Relaxed structures from a DFT study of interstitial B in GaSb (F-43m)

They can include metastable forms and reference structures, such as a clean host or a free molecule. Learned potentials proposed many of the starting structures, and made any amorphous part.

A periodic cell (BGa27Sb27, charge +1), relaxed in DD-RSH-CAM:
55
Lattice="9.157 0 -9.157 0 9.157 -9.157 9.157 9.157 0" pbc="T T T"
Ga 15.227 15.215 -18.196
Sb 10.513 10.547 -16.955
Sb 16.942 16.948 -16.862
Sb 13.648 13.675 -16.733
Ga 9.18 6.13 -15.261
Ga 12.152 9.18 -15.314
Ga 15.279 12.232 -15.25
Sb 13.689 10.743 -13.777
Sb 10.742 13.674 -13.819
Sb 10.696 7.658 -13.725
Sb 7.643 10.697 -13.72
Sb 16.797 13.748 -13.718
Sb 13.746 16.802 -13.719
Ga 6.114 6.114 -12.195
Ga 12.212 6.111 -12.206
Ga 9.164 9.165 -12.194
Ga 15.233 9.263 -12.238
Ga 12.22 12.231 -12.186
Ga 9.274 15.214 -12.245
Sb 10.685 4.598 -10.676
Sb 7.636 7.646 -10.675
Sb 13.721 7.645 -10.658
Sb 4.59 10.695 -10.667
Sb 10.693 10.696 -10.68
Sb 7.647 13.707 -10.667
Sb 13.748 13.748 -10.667
Sb 16.962 10.586 -10.503
Sb 10.604 16.948 -10.521
Ga 9.154 6.114 -9.154
Ga 6.134 3.03 -9.127
Ga 3.047 6.129 -9.127
B 0.029 9.14 -9.121
Ga 6.116 9.165 -9.146
Ga 12.196 9.178 -9.131
Ga 9.187 12.198 -9.125
Sb 7.634 4.597 -7.623
Sb 10.681 7.636 -7.632
Sb 4.583 7.66 -7.614
Sb 7.629 10.698 -7.618
Sb 13.733 10.695 -7.617
Sb 10.695 13.744 -7.612
Ga 9.141 2.998 -6.168
Ga 6.127 0.03 -6.109
Ga 3.064 3.064 -6.087
Ga 6.103 6.112 -6.097
Ga 12.219 6.136 -6.095
Ga 9.182 9.18 -6.118
Sb 4.583 4.597 -4.569
Sb 7.655 7.645 -4.594
Sb 10.69 10.695 -4.574
Ga 6.095 3.057 -3.057
Ga 3.042 0.029 -3.024
Ga 0.023 3.033 -3.017
Ga 7.602 7.564 -1.558
Ga 2.984 2.995 -0.015

A periodic cell (BGa27Sb27, net moment 1 μB), relaxed in DD-RSH-CAM:
55
Lattice="9.157 0 -9.157 0 9.157 -9.157 9.157 9.157 0" pbc="T T T"
Ga 15.249 15.245 -18.182
Sb 10.464 10.501 -17.009
Sb 13.641 13.668 -16.764
Sb 16.911 16.961 -16.791
Ga 9.157 6.124 -15.254
Ga 12.13 9.182 -15.339
Ga 15.257 12.23 -15.255
Ga 12.215 15.264 -15.253
Ga 6.099 9.154 -15.23
Sb 13.689 10.714 -13.777
Sb 10.709 13.669 -13.822
Sb 10.694 7.651 -13.729
Sb 7.629 10.703 -13.722
Sb 16.793 13.733 -13.719
Sb 13.748 16.773 -13.72
Ga 6.121 6.105 -12.192
Ga 12.22 6.124 -12.196
Ga 3.081 9.15 -12.208
Ga 9.163 9.173 -12.204
Ga 15.258 9.264 -12.209
Ga 12.215 12.229 -12.206
Ga 9.287 15.245 -12.219
Sb 10.687 4.6 -10.681
Sb 7.638 7.65 -10.677
Sb 4.592 10.701 -10.685
Sb 10.694 10.7 -10.679
Sb 7.655 13.742 -10.657
Sb 13.751 13.735 -10.675
Sb 13.737 7.652 -10.648
Sb 10.678 16.959 -10.552
Sb 16.957 10.642 -10.502
Ga 3.059 6.124 -9.155
Ga 9.156 6.114 -9.153
Ga 6.11 9.172 -9.15
Ga 6.116 3.038 -9.126
Ga 12.198 9.176 -9.13
Ga 9.18 12.207 -9.13
Sb 7.63 4.598 -7.621
Sb 10.683 7.635 -7.623
Sb 4.583 7.653 -7.618
Sb 7.629 10.701 -7.617
Sb 13.736 10.69 -7.602
Sb 10.695 13.758 -7.617
Ga 9.14 2.97 -6.191
Ga 3.058 3.071 -6.089
Ga 6.113 6.124 -6.092
Ga 9.177 9.178 -6.109
Sb 4.586 4.604 -4.568
Sb 7.66 7.65 -4.572
Sb 10.706 10.688 -4.567
Ga 0.023 3.037 -3.032
Ga 6.113 3.078 -3.043
Ga 7.705 7.666 -1.449
Ga 2.963 2.967 -0.021
B 9.104 9.069 -0.043

A periodic cell (BGa27Sb27, charge -1), relaxed in DD-RSH-CAM:
55
Lattice="9.157 0 -9.157 0 9.157 -9.157 9.157 9.157 0" pbc="T T T"
Ga 12.134 12.064 -18.052
Sb 13.775 13.715 -16.743
Sb 16.789 16.855 -16.733
Sb 10.53 10.616 -16.649
Ga 6.209 9.279 -15.151
Ga 15.301 12.222 -15.179
Ga 12.252 15.261 -15.233
Ga 9.01 12.153 -15.132
Sb 10.686 7.71 -13.839
Sb 10.674 13.719 -13.766
Sb 13.737 10.654 -13.719
Sb 16.868 13.766 -13.694
Sb 13.767 16.835 -13.733
Sb 7.42 10.911 -13.461
Ga 9.099 9.225 -12.333
Ga 6.122 6.125 -12.212
Ga 12.184 12.189 -12.218
Ga 9.291 3.179 -12.086
Sb 16.774 10.648 -10.767
Sb 7.551 13.675 -10.777
Sb 7.669 7.674 -10.723
Sb 10.662 10.641 -10.709
Sb 13.748 13.718 -10.723
Sb 10.645 16.784 -10.731
Sb 13.668 7.412 -10.572
Sb 4.468 10.737 -10.616
Sb 10.829 4.628 -10.374
Ga 12.169 9.079 -9.193
Ga 6.139 9.233 -9.228
Ga 9.103 12.187 -9.222
Ga 15.26 12.159 -9.204
Ga 12.206 15.257 -9.229
Ga 9.178 6.199 -9.128
Ga 6.248 15.24 -9.063
Sb 7.72 4.531 -7.753
Sb 4.586 7.675 -7.753
Sb 13.758 10.56 -7.719
Sb 10.656 13.731 -7.724
Sb 7.628 10.704 -7.608
Sb 10.681 7.67 -7.537
Ga 6.256 6.182 -6.372
Ga 12.206 12.133 -6.294
Ga 3.087 9.17 -6.169
Ga 9.178 15.272 -6.157
Ga 9.172 9.235 -6.033
Sb 4.956 4.332 -5.07
Sb 7.621 7.62 -4.615
Sb 10.728 10.784 -4.554
Ga 3.201 5.912 -3.941
Ga 3.049 0.017 -3.054
Ga 9.125 6.066 -3.084
Ga 5.997 8.999 -3.044
Ga 5.031 4.002 -2.398
B 3.551 5.441 -2.018
Ga 9.129 9.151 -0.027

A periodic cell (BGa27Sb27, charge -1), relaxed in DD-RSH-CAM:
55
Lattice="9.157 0 -9.157 0 9.157 -9.157 9.157 9.157 0" pbc="T T T"
Sb 10.794 10.465 -16.855
Sb 13.647 13.612 -16.765
Sb 16.297 16.541 -16.41
Ga 9.165 12.051 -15.369
Ga 15.373 12.331 -15.157
Ga 12.303 9.135 -15.118
Sb 17.062 13.963 -13.947
Sb 10.589 7.57 -13.815
Sb 7.594 10.673 -13.745
Sb 13.79 10.751 -13.734
Sb 10.599 13.7 -13.75
Sb 13.613 16.74 -13.646
Ga 15.391 15.205 -12.356
Ga 18.19 12.278 -12.267
Ga 9.125 9.118 -12.242
Ga 15.209 9.168 -12.188
Ga 12.182 12.204 -12.238
Ga 6.176 12.287 -12.194
Ga 9.28 15.388 -12.075
Sb 13.874 13.668 -10.836
Sb 10.658 4.537 -10.704
Sb 7.601 7.614 -10.693
Sb 13.642 7.626 -10.711
Sb 4.672 10.722 -10.686
Sb 10.636 10.679 -10.721
Sb 16.684 10.762 -10.68
Sb 7.655 13.836 -10.638
Sb 10.992 16.838 -10.537
Ga 3.315 5.96 -9.232
Ga 15.073 6.029 -9.16
Ga 9.149 6.084 -9.182
Ga 12.137 9.152 -9.16
Ga 9.156 12.226 -9.161
Ga 6.133 9.156 -9.114
Ga 15.197 12.223 -9.122
Ga 17.425 8.964 -9.009
B 1.034 8.493 -8.658
Sb 10.751 13.789 -7.742
Sb 7.647 4.549 -7.629
Sb 4.623 7.61 -7.591
Sb 10.643 7.614 -7.619
Sb 7.633 10.731 -7.599
Sb 13.613 10.727 -7.623
Ga 0.654 7.054 -7.178
Ga 2.981 3.128 -6.071
Ga 6.187 6.117 -6.066
Ga 12.162 6.054 -6.107
Ga 9.154 9.177 -6.087
Ga 14.994 9.235 -5.953
Sb 4.602 4.599 -4.581
Sb 7.672 7.661 -4.498
Sb 10.643 10.726 -4.54
Ga 2.987 6.083 -3.106
Ga 3.081 0.094 -3.031
Ga 3.016 2.975 -0.04
